Magnetic moments of TbNdNi2As2 (P63/mmc)

The starting structure is that of NdNiP (P63/mmc), with the Nd on one of its sites replaced by Tb, and P replaced by As.

VASP relaxed the atoms and the lattice in PBE, with PBE PAW potentials (Ni_pv, As, Nd_3, Tb_3), a 520 eV cutoff, Gaussian smearing of 0.1 eV and 8×8×2 k-points along the computed cell's own vectors. The spins are collinear and spin–orbit coupling is left out, so no moment has an orbital part. An atom's moment is the part within a sphere round it, so the atoms' moments needn't add up to the cell's.

Computing times, on virtual CPUs of a shared Intel Xeon server
Method | k-points | Work | Runs | Total CPU time
PBE (VASP) | 8×8×2 | 1 cell of 12 atoms, relaxed | 6 | 6.5 h
A total includes any relaxation, mostly from another method's geometry, and further runs for band edges, spin states, other properties or references, whose cells and meshes can differ.

The 4f electrons of Nd are frozen in the core, as in Nd³⁺, so no computed moment includes theirs. By Hund's rules the free ion has 3.27 μB, from spin and orbit together, and a crystal's field can lower that. The 4f electrons of Tb are frozen in the core, as in Tb³⁺, so no computed moment includes theirs. By Hund's rules the free ion has 9 μB, from spin and orbit together, and a crystal's field can lower that. The PBE formation energy is against the pure elements, each relaxed by the same method, and has no fitted corrections. In a test on known compounds, such values lay typically 0.05 eV per atom from measured enthalpies, and over 0.18 in one case of ten. It doesn't show whether the crystal is stable against other compounds.

The crystal is hexagonal, P63/mmc (No. 194), with a = 4.101 Å, c = 15.738 Å. These and the sites are of the conventional cell, and the computed one has 12 atoms.

Element | Site | Position | Spin moment in PBE, without the 4f electrons of Nd and Tb (μB)
Ni | 4f | 1/3, 2/3, 0.1375 | 0.00
As | 4f | 2/3, 1/3, 0.1247 | 0.00
Nd | 2a | 0, 0, 0 | 0.00
Tb | 2b | 0, 0, 1/4 | 0.00

Net spin moment of the 12-atom cell, without the 4f electrons of Nd and Tb: PBE gives 0.00 μB
Formation energy: PBE gives −1.054 eV/atom
Volume: PBE gives 19.10 Å³ per atom

In PBE the state given has no atom with a moment of 0.1 μB or more, and no gap or one of under 0.1 eV. Its spins started with sizes of 1.5 μB on Ni. The crystal was first relaxed from a start with parallel spins, and two other patterns of signs were then tried at that geometry. Both ended with much the same moments as the first. An order that wasn't tried may lie lower. The relaxation kept the symmetry of the atoms and their starting spins. Any distortions of under 0.02 Å were then averaged out.